Relaxed structures: In3PAsSb

In In3PAsSb, every In atom was replaced by Al or Ga. Each began in the structure of In3PAsSb, and the atoms and the lattice relaxed within its symmetry.

In3PAsSb (P3m1), relaxed in PBE+D3 (CP2K):
{"group": "P3m1", "cell": {"a": 4.404, "c": 10.81}, "sites": [["As", "1c", "2/3", "1/3", 0.6758], ["In", "1a", 0, 0, 0.2298], ["In", "1b", "1/3", "2/3", 0.596], ["In", "1c", "2/3", "1/3", 0.923], ["P", "1a", 0, 0, 0.9923], ["Sb", "1b", "1/3", "2/3", 0.333]]}

Al3PAsSb (P3m1), relaxed in PBEsol (VASP):
{"group": "P3m1", "cell": {"a": 4.076, "c": 10.029}, "sites": [["Al", "1a", 0, 0, 0.2275], ["Al", "1b", "1/3", "2/3", 0.5981], ["Al", "1c", "2/3", "1/3", 0.9227], ["As", "1c", "2/3", "1/3", 0.6769], ["P", "1a", 0, 0, 0.9912], ["Sb", "1b", "1/3", "2/3", 0.3336]]}

Al3PAsSb (P3m1), relaxed in PBE+D3 (CP2K):
{"group": "P3m1", "cell": {"a": 4.092, "c": 10.06}, "sites": [["Al", "1a", 0, 0, 0.2278], ["Al", "1b", "1/3", "2/3", 0.5978], ["Al", "1c", "2/3", "1/3", 0.9229], ["As", "1c", "2/3", "1/3", 0.677], ["P", "1a", 0, 0, 0.9918], ["Sb", "1b", "1/3", "2/3", 0.3328]]}

Ga3PAsSb (P3m1), relaxed in PBEsol (VASP):
{"group": "P3m1", "cell": {"a": 4.058, "c": 9.964}, "sites": [["As", "1c", "2/3", "1/3", 0.6764], ["Ga", "1a", 0, 0, 0.2285], ["Ga", "1b", "1/3", "2/3", 0.5967], ["Ga", "1c", "2/3", "1/3", 0.9233], ["P", "1a", 0, 0, 0.9931], ["Sb", "1b", "1/3", "2/3", 0.332]]}

Ga3PAsSb (P3m1), relaxed in PBE (GPAW):
{"group": "P3m1", "cell": {"a": 4.132, "c": 10.139}, "sites": [["As", "1c", "2/3", "1/3", 0.6759], ["Ga", "1a", 0, 0, 0.2303], ["Ga", "1b", "1/3", "2/3", 0.5957], ["Ga", "1c", "2/3", "1/3", 0.9228], ["P", "1a", 0, 0, 0.9937], ["Sb", "1b", "1/3", "2/3", 0.3317]]}

Ga3PAsSb (P3m1), relaxed in r2SCAN (VASP):
{"group": "P3m1", "cell": {"a": 4.067, "c": 9.988}, "sites": [["As", "1c", "2/3", "1/3", 0.6762], ["Ga", "1a", 0, 0, 0.2295], ["Ga", "1b", "1/3", "2/3", 0.5962], ["Ga", "1c", "2/3", "1/3", 0.9227], ["P", "1a", 0, 0, 0.9938], ["Sb", "1b", "1/3", "2/3", 0.3316]]}

Ga3PAsSb (P3m1), relaxed in PBE+D3 (CP2K):
{"group": "P3m1", "cell": {"a": 4.105, "c": 10.06}, "sites": [["As", "1c", "2/3", "1/3", 0.6762], ["Ga", "1a", 0, 0, 0.2291], ["Ga", "1b", "1/3", "2/3", 0.5967], ["Ga", "1c", "2/3", "1/3", 0.9233], ["P", "1a", 0, 0, 0.9932], ["Sb", "1b", "1/3", "2/3", 0.3315]]}

Ga3PAsSb (P3m1), held on the lattice of In3PAsSb, relaxed in PBEsol (VASP):
{"group": "P3m1", "cell": {"a": 4.355, "c": 10.705}, "sites": [["As", "1c", "2/3", "1/3", 0.6768], ["Ga", "1a", 0, 0, 0.2285], ["Ga", "1b", "1/3", "2/3", 0.5971], ["Ga", "1c", "2/3", "1/3", 0.9234], ["P", "1a", 0, 0, 0.9966], ["Sb", "1b", "1/3", "2/3", 0.3277]]}

Ga3PAsSb (P3m1), held on the lattice of In3PAsSb, relaxed in PBE (GPAW):
{"group": "P3m1", "cell": {"a": 4.412, "c": 10.841}, "sites": [["As", "1c", "2/3", "1/3", 0.6765], ["Ga", "1a", 0, 0, 0.2292], ["Ga", "1b", "1/3", "2/3", 0.5968], ["Ga", "1c", "2/3", "1/3", 0.9232], ["P", "1a", 0, 0, 0.9965], ["Sb", "1b", "1/3", "2/3", 0.3278]]}

Ga3PAsSb (P3m1), held on the lattice of In3PAsSb, relaxed in r2SCAN (VASP):
{"group": "P3m1", "cell": {"a": 4.375, "c": 10.755}, "sites": [["As", "1c", "2/3", "1/3", 0.6771], ["Ga", "1a", 0, 0, 0.23], ["Ga", "1b", "1/3", "2/3", 0.596], ["Ga", "1c", "2/3", "1/3", 0.9224], ["P", "1a", 0, 0, 0.9976], ["Sb", "1b", "1/3", "2/3", 0.3268]]}

Ga3PAsSb (P3m1), held on the lattice of In3PAsSb, relaxed in PBE+D3 (CP2K):
{"group": "P3m1", "cell": {"a": 4.404, "c": 10.81}, "sites": [["As", "1c", "2/3", "1/3", 0.6767], ["Ga", "1a", 0, 0, 0.2283], ["Ga", "1b", "1/3", "2/3", 0.5975], ["Ga", "1c", "2/3", "1/3", 0.9227], ["P", "1a", 0, 0, 0.9965], ["Sb", "1b", "1/3", "2/3", 0.3283]]}
